Relaxed structures: HfMoS3Te

Biaxial strain was applied to HfMoS3Te in the (0001) plane. Positive strain is tensile. Indices refer to the conventional cell of the ordered crystal (P3m1). The atoms and the rest of the lattice relaxed, so that the only stress is the imposed one.

HfMoS3Te (P3m1), -1% biaxial strain in the (0001) plane, relaxed in rev-vdW-DF2 (VASP):
{"group": "P3m1", "cell": {"a": 3.404, "c": 12.565}, "sites": [["Hf", "1c", "2/3", "1/3", 0.7579], ["Mo", "1a", 0, 0, 0.2304], ["S", "1a", 0, 0, 0.6298], ["S", "1a", 0, 0, 0.8838], ["S", "1c", "2/3", "1/3", 0.1161], ["Te", "1c", "2/3", "1/3", 0.382]]}

HfMoS3Te (P3m1), +1% biaxial strain in the (0001) plane, relaxed in rev-vdW-DF2 (VASP):
{"group": "P3m1", "cell": {"a": 3.473, "c": 12.467}, "sites": [["Hf", "1c", "2/3", "1/3", 0.7581], ["Mo", "1a", 0, 0, 0.2302], ["S", "1a", 0, 0, 0.6304], ["S", "1a", 0, 0, 0.8833], ["S", "1c", "2/3", "1/3", 0.1169], ["Te", "1c", "2/3", "1/3", 0.381]]}

HfMoS3Te (P3m1), +2% biaxial strain in the (0001) plane, relaxed in rev-vdW-DF2 (VASP):
{"group": "P3m1", "cell": {"a": 3.507, "c": 12.414}, "sites": [["Hf", "1c", "2/3", "1/3", 0.7582], ["Mo", "1a", 0, 0, 0.2301], ["S", "1a", 0, 0, 0.6306], ["S", "1a", 0, 0, 0.8831], ["S", "1c", "2/3", "1/3", 0.1173], ["Te", "1c", "2/3", "1/3", 0.3806]]}

HfMoS3Te (P3m1), +2% biaxial strain in the (0001) plane, other dimensions held, relaxed in rev-vdW-DF2 (VASP):
{"group": "P3m1", "cell": {"a": 3.507, "c": 12.52}, "sites": [["Hf", "1c", "2/3", "1/3", 0.758], ["Mo", "1a", 0, 0, 0.2304], ["S", "1a", 0, 0, 0.6315], ["S", "1a", 0, 0, 0.882], ["S", "1c", "2/3", "1/3", 0.1184], ["Te", "1c", "2/3", "1/3", 0.3797]]}
